Ti3Ta2Nb2N7 (R3m)

The starting structure is that of NbN (Fm-3m), with 3/7 of the Nb replaced by Ti and 2/7 of the Nb replaced by Ta in one ordered arrangement.

The geometry is from PBE (VASP, 520 eV cutoff) under symmetry constraints. Values from the machine-learned potential PET-OMAD-S follow a separate relaxation.

Computing times, on virtual CPUs of a shared server
Method | k-points | One run
PBE (VASP) | 11×11×11 | 3.3 min on 16 CPUs
rSCAN (VASP) | 11×11×11 | 12 min on 16 CPUs
PET-OMAD-S | n/a | under 1 s on 1 CPU
One run is the wall time to compute the 14-atom cell from scratch, at fixed geometry with those k-points, plus any analysis of its bands, orbitals and charges, which differs between methods.

A machine-learned potential finds that this structure, once disturbed, distorts and gains at least 26 meV per atom. The density of states is a broadened average over interpolated bands, and can be 20% or more from the value at the Fermi level itself.

The crystal is trigonal (R3m). Its primitive cell in extended XYZ format, in Å:
14
Lattice="-1.5294 2.6491 0 1.5294 2.6491 0 -1.5294 -0.883 -17.7908" pbc="T T T"
N -1.529 2.649 -0.03
N 0 1.766 -2.436
N 0 3.532 -5.098
N -1.529 2.649 -7.485
N 0 1.766 -10.175
N -1.529 0.883 -12.771
N -1.529 2.649 -15.383
Ti 0 3.532 -1.253
Ti 0 1.766 -6.287
Ti -1.529 0.883 -16.613
Nb -1.529 2.649 -3.76
Nb 0 3.532 -8.793
Ta -1.529 2.649 -11.458
Ta 0 1.766 -14.098

Property | PBE | PET-OMAD-S
Formation energy (eV/atom) | −1.283 | −1.499
Volume per atom (Å³) | 10.30 | 9.99
Bulk modulus (GPa) | n/a | 285
Density of states within 0.4 eV of E_F (states/eV per atom) | 0.44 | n/a

It has no band gap in PBE, and the states at the Fermi level are mainly Ti d, Nb d and Ta d.

At 0 K, PET-OMAD-S finds it unstable, with imaginary vibration in a supercell of 56 atoms (down to 223i cm⁻¹).